Relaxed structures: InAl2P3

Films of InAl2P3 were cut with (010) or (100) faces. Each has the bulk's composition, and bare surfaces. Indices refer to the conventional cell of the ordered crystal (Imm2). On the cubic axes of the simpler crystal in which Al and In aren't told apart, (010) is of the type {110} and (100) is of the type {110}. The in-plane lattice was held at the bulk's, and all atoms relaxed.

The (010) surface of InAl2P3 (Imm2), 12.0 Å film, relaxed in PBE (VASP):
12
Lattice="3.9913 0 0 0 5.652 0 0 0 23.1952" pbc="T T F"
P 1.996 4.281 6.299
Al 0 5.326 6.992
In 1.996 2.932 8.507
P 0 1.35 8.63
Al 0 0.086 10.663
P 1.996 4.394 10.671
P 0 1.568 12.524
Al 1.996 2.912 12.532
P 1.996 4.176 14.565
In 0 0.106 14.688
Al 1.996 2.5 16.203
P 0 1.455 16.896

The (100) surface of InAl2P3 (Imm2), 8.0 Å film, relaxed in PBE (VASP):
24
Lattice="11.9736 0 0 0 5.652 0 0 0 18.987" pbc="T T F"
P 0 4.076 6.233
P 3.841 4.323 6.322
P 8.133 4.323 6.322
In 5.987 3.101 6.906
Al 1.976 3.097 7.006
Al 9.998 3.097 7.006
In 0 5.512 8.374
Al 3.959 5.513 8.37
Al 8.014 5.513 8.37
P 5.987 1.121 8.488
P 2.097 1.358 8.579
P 9.877 1.358 8.579
P 3.89 4.184 10.408
P 8.083 4.184 10.408
P 0 3.947 10.499
Al 2.028 2.687 10.617
In 5.987 2.686 10.613
Al 9.946 2.687 10.617
Al 4.011 0.271 11.981
Al 7.963 0.271 11.981
In 0 0.275 12.081
P 2.146 1.497 12.665
P 9.828 1.497 12.665
P 5.987 1.25 12.754
